Relaxed structures: Ge2SiC

A uniaxial stress strained Ge2SiC along [001]. Positive strain is tensile. Indices refer to the conventional cell of the ordered crystal (Cm). The atoms and the rest of the lattice relaxed, so that the only stress is the imposed one.

Ge2SiC (Cm), relaxed in r2SCAN (VASP):
{"group": "Cm", "cell": {"a": 11.649, "b": 3.568, "c": 6.268, "beta": 99.45}, "sites": [["C", "2a", 0.0023, 0.5, 0.5361], ["C", "2a", 0.2506, 0, 0.7288], ["Ge", "2a", 0.1782, 0.5, 0.587], ["Ge", "2a", 0.196, 0, 0.0137], ["Ge", "2a", 0.2526, 0.5, 0.2521], ["Ge", "2a", 0.4586, 0.5, 0.3616], ["Si", "2a", 0.4185, 0, 0.7791], ["Si", "2a", 0.493, 0.5, 0.9915]]}

Ge2SiC (Cm), +1.5% uniaxial strain along [001], relaxed in r2SCAN (VASP):
{"group": "Cm", "cell": {"a": 11.621, "b": 3.554, "c": 6.363, "beta": 99.35}, "sites": [["C", "2a", 0.002, 0.5, 0.536], ["C", "2a", 0.2507, 0, 0.73], ["Ge", "2a", 0.1784, 0.5, 0.5872], ["Ge", "2a", 0.1965, 0, 0.0132], ["Ge", "2a", 0.2519, 0.5, 0.2526], ["Ge", "2a", 0.4584, 0.5, 0.3609], ["Si", "2a", 0.4191, 0, 0.7785], ["Si", "2a", 0.493, 0.5, 0.9917]]}

Ge2SiC (Cm), +1.5% uniaxial strain along [001], relaxed in PBEsol (GPAW):
{"group": "Cm", "cell": {"a": 11.59, "b": 3.524, "c": 6.391, "beta": 99.13}, "sites": [["C", "2a", 0.0022, 0.5, 0.5373], ["C", "2a", 0.2504, 0, 0.7272], ["Ge", "2a", 0.1784, 0.5, 0.5879], ["Ge", "2a", 0.1959, 0, 0.0087], ["Ge", "2a", 0.2525, 0.5, 0.2539], ["Ge", "2a", 0.4604, 0.5, 0.3645], ["Si", "2a", 0.4185, 0, 0.7765], ["Si", "2a", 0.4917, 0.5, 0.9941]]}

Ge2SiC (Cm), +3% uniaxial strain along [001], relaxed in r2SCAN (VASP):
{"group": "Cm", "cell": {"a": 11.59, "b": 3.536, "c": 6.457, "beta": 99.25}, "sites": [["C", "2a", 0.0018, 0.5, 0.536], ["C", "2a", 0.2507, 0, 0.731], ["Ge", "2a", 0.1786, 0.5, 0.5877], ["Ge", "2a", 0.1967, 0, 0.0123], ["Ge", "2a", 0.2514, 0.5, 0.2536], ["Ge", "2a", 0.4586, 0.5, 0.3605], ["Si", "2a", 0.4195, 0, 0.7773], ["Si", "2a", 0.4927, 0.5, 0.9917]]}

Ge2SiC (Cm), +3% uniaxial strain along [001], relaxed in PBEsol (GPAW):
{"group": "Cm", "cell": {"a": 11.555, "b": 3.497, "c": 6.485, "beta": 98.99}, "sites": [["C", "2a", 0.002, 0.5, 0.5372], ["C", "2a", 0.2505, 0, 0.7284], ["Ge", "2a", 0.1786, 0.5, 0.5887], ["Ge", "2a", 0.1961, 0, 0.0072], ["Ge", "2a", 0.2519, 0.5, 0.2554], ["Ge", "2a", 0.4606, 0.5, 0.3638], ["Si", "2a", 0.4191, 0, 0.775], ["Si", "2a", 0.4913, 0.5, 0.9943]]}

Ge2SiC (Cm), +4.5% uniaxial strain along [001], relaxed in r2SCAN (VASP):
{"group": "Cm", "cell": {"a": 11.556, "b": 3.515, "c": 6.551, "beta": 99.14}, "sites": [["C", "2a", 0.0015, 0.5, 0.5363], ["C", "2a", 0.2507, 0, 0.7317], ["Ge", "2a", 0.1787, 0.5, 0.5883], ["Ge", "2a", 0.1969, 0, 0.0109], ["Ge", "2a", 0.251, 0.5, 0.2547], ["Ge", "2a", 0.4589, 0.5, 0.3605], ["Si", "2a", 0.4199, 0, 0.7759], ["Si", "2a", 0.4924, 0.5, 0.9916]]}

Ge2SiC (Cm), +4.5% uniaxial strain along [001], relaxed in PBEsol (GPAW):
{"group": "Cm", "cell": {"a": 11.518, "b": 3.478, "c": 6.58, "beta": 98.94}, "sites": [["C", "2a", 0.0018, 0.5, 0.5371], ["C", "2a", 0.2506, 0, 0.7295], ["Ge", "2a", 0.1789, 0.5, 0.5895], ["Ge", "2a", 0.1965, 0, 0.0063], ["Ge", "2a", 0.2509, 0.5, 0.2563], ["Ge", "2a", 0.4605, 0.5, 0.3632], ["Si", "2a", 0.4198, 0, 0.774], ["Si", "2a", 0.4911, 0.5, 0.9941]]}

Ge2SiC (Cm), +4.5% uniaxial strain along [001], other dimensions held, relaxed in r2SCAN (VASP):
{"group": "Cm", "cell": {"a": 11.668, "b": 3.568, "c": 6.551, "beta": 99.85}, "sites": [["C", "2a", 0.0015, 0.5, 0.5363], ["C", "2a", 0.251, 0, 0.7324], ["Ge", "2a", 0.1785, 0.5, 0.5882], ["Ge", "2a", 0.1972, 0, 0.0121], ["Ge", "2a", 0.2507, 0.5, 0.2537], ["Ge", "2a", 0.4581, 0.5, 0.3601], ["Si", "2a", 0.42, 0, 0.7768], ["Si", "2a", 0.493, 0.5, 0.9902]]}

Ge2SiC (Cm), +4.5% uniaxial strain along [001], other dimensions held, relaxed in PBEsol (GPAW):
{"group": "Cm", "cell": {"a": 11.635, "b": 3.551, "c": 6.579, "beta": 99.71}, "sites": [["C", "2a", 0.0016, 0.5, 0.5375], ["C", "2a", 0.2507, 0, 0.73], ["Ge", "2a", 0.1786, 0.5, 0.5893], ["Ge", "2a", 0.1969, 0, 0.0076], ["Ge", "2a", 0.2508, 0.5, 0.2552], ["Ge", "2a", 0.4599, 0.5, 0.3634], ["Si", "2a", 0.4197, 0, 0.7746], ["Si", "2a", 0.4917, 0.5, 0.9924]]}
